MnFeNi2 (Pmm2)

The starting structure is that of NiFe (P4/mmm), with 1/2 of the Fe replaced by Mn in one ordered arrangement.

How was it computed?
The geometry is from PBEsol (VASP, 500 eV cutoff) under symmetry constraints. Single-point runs followed with SCAN (VASP). Values from the machine-learned potential MACE-MPA-0 follow a separate relaxation.

Computing times, on virtual CPUs of a shared server
Method | k-points | Work | Runs | Total CPU time
SCAN (VASP) | 13×4×4 | 4 cells of 12 atoms, fixed geometry | 4 | 9.7 h
MACE-MPA-0 | n/a | 4 cells of 12 atoms, relaxed, some with phonons and elastic constants | 104 | 1.4 min
This crystal was computed as one of a series. A total includes any relaxation, mostly from another method's geometry, and further runs for band edges, spin states, other properties or references, whose cells and meshes can differ.

The formation energy's elemental references include antiferromagnetic fcc Mn. The density of states is a broadened average over interpolated bands, and can be 20% or more from the value at the Fermi level itself. The spins were started parallel, and another order may lie lower. The k-mesh alone can make changes of about 3% in the density of states, so its trend here is hardly resolved. A review of the runs doubts the density of states and spin moment per atom from SCAN (VASP), as the result may owe much to the strain of another method's geometry.

What does the calculation predict?
Formation energy (eV/atom): PBEsol gives 0.004, MACE-MPA-0 gives −0.038
Spin moment per atom (μB): PBEsol gives 1.21, SCAN gives 1.87
Volume per atom (Å³): PBEsol gives 10.63, MACE-MPA-0 gives 11.61
Bulk modulus (GPa): MACE-MPA-0 gives 150
Density of states within 0.4 eV of E_F (states/eV per atom): PBEsol gives 1.19, SCAN gives 0.67

It has no band gap in PBEsol, and the states at the Fermi level are mainly Mn d, Ni d and Fe d.

What is known of its stability?
At 0 K, MACE-MPA-0 finds no imaginary vibration in a supercell of 48 atoms.

Where are the atoms?
The crystal is orthorhombic (Pmm2). Its primitive cell in fractional coordinates:
a, b, c = 2.444, 7.113, 7.337 Å; α, β, γ = 90°, 90°, 90°
Mn 0 0.5 0.9955
Mn 0 0 0.6663
Mn 0 0.5 0.67
Fe 0 0 0.0013
Fe 0 0 0.333
Fe 0 0.5 0.3338
Ni 0.5 0.7499 0.8323
Ni 0.5 0.2501 0.8323
Ni 0.5 0.7482 0.5013
Ni 0.5 0.2518 0.5013
Ni 0.5 0.7483 0.1664
Ni 0.5 0.2517 0.1664